NbIrCo6 (P4/mmm)

This crystal was built from TaIrCo6 (P4/mmm; itself made from IrCo3 by substitution) by replacing Ta by Nb.

How was it computed?
VASP relaxed the cell in PBEsol, with PBE PAW potentials (Co, Nb_sv, Ir), a 450 eV cutoff, Gaussian smearing of 0.1 eV.

Computing times, on virtual CPUs of a shared AMD EPYC server
Method | k-points | One run
PBEsol (VASP) | 11×11×5 | not given
PBEsol+DMFT (w2dynamics) | 14×14×6 | 15 min on 16 CPUs
One run is the wall time to compute the 8-atom cell from scratch, at fixed geometry with those k-points, plus any analysis of its bands, orbitals and charges, which differs between methods. DMFT's k-points and times are for primitive cells, which can have fewer atoms, and one run covers its bands and all the iterations of its loop.

In a related crystal, the magnetocrystalline anisotropy (positive for an easy axis) and magnetocrystalline anisotropy per volume (positive for an easy axis) still moved with levels on about a quarter more k-points along each axis than its usual fine mesh. The anisotropy is the energy with the spins across an axis, as a mean over such directions, less that with them along it. Here that axis is the crystal's main axis of symmetry. It is the spin-orbit part alone, with no dipolar or shape energy, for a perfectly ordered crystal at 0 K, from the magnetic force theorem on a finer k-mesh than the one listed (in the first method, 18×18×9). In tests on 17 metals, PBEsol gave the measured sign for 16, but came within a factor of two for only 10. Bulk NbIrCo6 was computed with parallel spins. At its relaxed geometry under PBEsol, one antiparallel start ends within 15 meV per magnetic atom, so the true order is left open.

What does the calculation predict?
Formation energy (eV/atom): PBEsol gives −0.039
Spin moment per atom (μB): PBEsol gives 0.56
Volume per atom (Å³): PBEsol gives 11.39
Magnetocrystalline anisotropy (positive for an easy axis), in meV/atom: PBEsol gives 0.044
Magnetocrystalline anisotropy per volume (positive for an easy axis), in MJ/m³: PBEsol gives 0.62

It has no band gap in PBEsol, and the states at the Fermi level are mainly Co d. Dynamical mean-field theory (PBEsol+DMFT in w2dynamics; U = 7.3 eV and J = 0.88 eV on Co d; U = 3 eV and J = 0.48 eV on Nb d) describes the paramagnet at 600 K. Such results depend on U and J. The paramagnet is a Fermi liquid. It has a mass enhancement of 1.6 and no large unscreened d moment.

Where are the atoms?
The crystal is tetragonal, P4/mmm (No. 123), with a = 3.565 Å, c = 7.171 Å. Its sites are Co 4i (0, 1/2, 0.256), 1c (1/2, 1/2, 0), 1d (1/2, 1/2, 1/2); Nb 1a (0, 0, 0); Ir 1b (0, 0, 1/2).